SnPbSi6C4Ge4 (Pm)

SnPbSi6C4Ge4 was modelled from SnSi3C2Ge2 (Pm; itself made from SiC by substitution) by replacing 50% of the Sn by Pb in an ordered pattern.

PBE: plane-wave DFT (VASP), gave the structure
PET-MAD-S 1.6: machine-learned potential, relaxed for itself

Computing times, on virtual CPUs of a shared server
Method | k-points | One run
PBE (VASP) | 5×9×3 | 2.8 min on 4 CPUs
r2SCAN+rVV10 (VASP) | 5×9×3 | 4.3 min on 4 CPUs
PET-MAD-S 1.6 | n/a | under 1 s on 1 CPU
One run is the wall time to compute the 16-atom cell from scratch, at fixed geometry with those k-points, plus any analysis of its bands, orbitals and charges, which differs between methods.

A machine-learned potential finds that this structure, once disturbed, distorts and gains at least 42 meV per atom. The density of states is a broadened average over interpolated bands, and can be 20% or more from the value at the Fermi level itself. The formation energy's elemental references include diamond-cubic C.

The crystal is monoclinic (Pm). Its primitive cell in fractional coordinates:
a, b, c = 6.393, 3.398, 12.917 Å; α, β, γ = 90°, 100.42°, 90°
C 0.5064 0.5 0.9889
C 0.2064 0.5 0.2708
C 0.7941 0 0.2706
C 0.5008 0 0.4485
Si 0.0599 0 0.2288
Si 0.7803 0 0.4116
Si 0.3415 0.5 0.4108
Si 0.0513 0.5 0.6831
Si 0.3591 0 0.9562
Si 0.7764 0.5 0.9524
Ge 0.0229 0 0.0319
Ge 0.023 0.5 0.4968
Ge 0.7572 0.5 0.7617
Ge 0.2537 0 0.7683
Pb 0.5547 0.5 0.1904
Sn 0.5122 0 0.6292

At 0 K, PET-MAD-S 1.6 finds no imaginary vibration in a supercell of 32 atoms. In PBE it is unstable against its elements.

Property | PBE | PET-MAD-S 1.6
Formation energy (eV/atom) | 0.407 | 0.390
Volume per atom (Å³) | 17.25 | 16.76
Bulk modulus (GPa) | n/a | 102
Density of states within 0.4 eV of E_F (states/eV per atom) | 0.28 | n/a

It has no band gap in PBE. The tight-binding model GFN1-xTB has no result, as it failed a test of convergence.